Tetragonal Fe5PtPd3Ni from first principles

The starting structure is that of FePd (P4/mmm), with 1/5 of the Pd replaced by Ni and 1/5 of the Pd replaced by Pt in one ordered arrangement.

r2SCAN: meta-GGA DFT (our DFT code), gave the structure
HSE06: hybrid DFT (our DFT code), at the r2SCAN geometry
PBEsol: plane-wave DFT (our DFT code), relaxed for itself

Computing times, on virtual CPUs of a shared AMD EPYC server
Method | k-points | One run
r2SCAN (our DFT code) | 12×12×2 | 2.6 min on 4 CPUs
r2SCAN (VASP) | 12×12×2 | not given
PBEsol (our DFT code) | 12×12×2 | 1.7 min on 2 CPUs
r2SCAN+rVV10 (our DFT code) | 12×12×2 | 78 s on 2 CPUs
HSE06 (our DFT code) | 11×11×2 | 1.8 min on 12 CPUs
HSE03 (our DFT code) | 11×11×2 | 2.7 min on 12 CPUs
PBEsol+DMFT (w2dynamics) | 14×14×2 | not given
One run is the wall time to compute the 10-atom cell from scratch, at fixed geometry with those k-points, plus any analysis of its bands, orbitals and charges, which differs between methods. DMFT's k-points and times are for primitive cells, which can have fewer atoms, and one run covers its bands and all the iterations of its loop.

r2SCAN tends to overstate a metal's moments. HSE06 tends to make a metal's bands too wide and its moments too large, so a GGA is often nearer to measurement. The density of states is a broadened average over interpolated bands, and can be 20% or more from the value at the Fermi level itself. Bulk Fe5PtPd3Ni was computed with parallel spins. At its relaxed geometry under PBEsol, the lower of two antiparallel starts ends within 15 meV per magnetic atom, so the true order is left open.

The crystal is tetragonal, P4mm (No. 99), with a = 2.688 Å, c = 18.374 Å. Its sites are Fe 1a (0, 0, 0.0051), 1a (0, 0, 0.2106), 1a (0, 0, 0.3896), 1a (0, 0, 0.5947), 1a (0, 0, 0.8000); Ni 1b (1/2, 1/2, 0.3001); Pd 1b (1/2, 1/2, 0.1083), 1b (1/2, 1/2, 0.4921), 1b (1/2, 1/2, 0.6968); Pt 1b (1/2, 1/2, 0.9027).

At 0 K, PBEsol finds no imaginary vibration at the zone centre.

Property | r2SCAN | HSE06 | PBEsol
Formation energy (eV/atom) | −0.148 | n/a | −0.050
Spin moment per atom (μB) | 1.77 | 1.84 | 1.62
Volume per atom (Å³) | 13.28 | n/a | 12.79
Bulk modulus (GPa) | n/a | n/a | 206
Density of states at E_F (states/eV per atom) | 0.65 | 0.43 | 0.69
Shear modulus (GPa) | n/a | n/a | 97

It has no band gap in r2SCAN, and the states at the Fermi level are mainly Fe d. It has none in HSE06 or HSE03 either. The force field EAM disagrees on the shear modulus, giving 54 GPa. The machine-learned potential PET-OMat-S disagrees on the bulk modulus, giving 116 GPa. Dynamical mean-field theory (PBEsol+DMFT in w2dynamics; U = 6.6 eV and J = 0.82 eV on Fe d; U = 8.5 eV and J = 0.93 eV on Ni d; U = 5.1 eV and J = 0.7 eV on Pd d) describes the paramagnet at 600 K. Such results depend on U and J. The paramagnet is a bad metal, in which d electrons of Fe scatter too strongly to form quasiparticles, so it has no mass enhancement. It has unscreened d moments of up to 2.8 μB.